La2Ni5Cu5 (Pmmm)

The starting structure is Materials Project mp-1223292.

VASP relaxed the atoms and the lattice in PBE, with PBE PAW potentials (Ni_pv, Cu, La), a 520 eV cutoff, Gaussian smearing of 0.1 eV and 7×5×3 k-points along the computed cell's own vectors. The spins are collinear and spin–orbit coupling is left out, so no moment has an orbital part. An atom's moment is the part within a sphere round it, so the atoms' moments needn't add up to the cell's.

Computing times, on virtual CPUs of a shared server
Method | k-points | Work | Runs | Total CPU time
PBE (VASP) | 7×5×3 | 1 cell of 12 atoms, relaxed | 6 | 33 h
A total includes any relaxation, mostly from another method's geometry, and further runs for band edges, spin states, other properties or references, whose cells and meshes can differ.

The PBE formation energy is against the pure elements, each relaxed by the same method, and has no fitted corrections. In a test on known compounds, such values lay typically 0.05 eV per atom from measured enthalpies, and over 0.18 in one case of ten. It doesn't show whether the crystal is stable against other compounds.

Net spin moment of the 12-atom cell: PBE gives 0.00 μB
Formation energy: PBE gives −0.249 eV/atom
Volume: PBE gives 15.02 Å³ per atom

In PBE the state given has no atom with a moment of 0.1 μB or more, and no gap or one of under 0.1 eV. Its spins started with sizes of 1.5 μB on Ni. The crystal was first relaxed from a start with parallel spins, and two other patterns of signs were then tried at that geometry. Both ended with much the same moments as the first. An order that wasn't tried may lie lower. The relaxation kept the symmetry of the atoms and their starting spins. Any distortions of under 0.02 Å were then averaged out.

The crystal is orthorhombic (Pmmm). Its 12-atom cell in JSON:
{"lattice_angstrom": [[3.9699, 0.0, 0.0], [0.0, 5.1288, 0.0], [0.0, 0.0, 8.8507]], "species": ["Ni", "Ni", "Ni", "Ni", "Ni", "Cu", "Cu", "Cu", "Cu", "Cu", "La", "La"], "fractional": [[0.5, 0.0, 0.0], [0.5, 0.7514, 0.2488], [0.5, 0.2486, 0.7512], [0.5, 0.2486, 0.2488], [0.5, 0.7514, 0.7512], [0.0, 0.5, 0.3293], [0.0, 0.0, 0.8329], [0.0, 0.0, 0.1671], [0.0, 0.5, 0.6707], [0.5, 0.5, 0.5], [0.0, 0.5, 0.0], [0.0, 0.0, 0.5]]}

Spin moments in μB, in the same order of atoms:
PBE: 0.00 0.00 0.00 0.00 0.00 0.00 0.00 0.00 0.00 0.00 0.00 0.00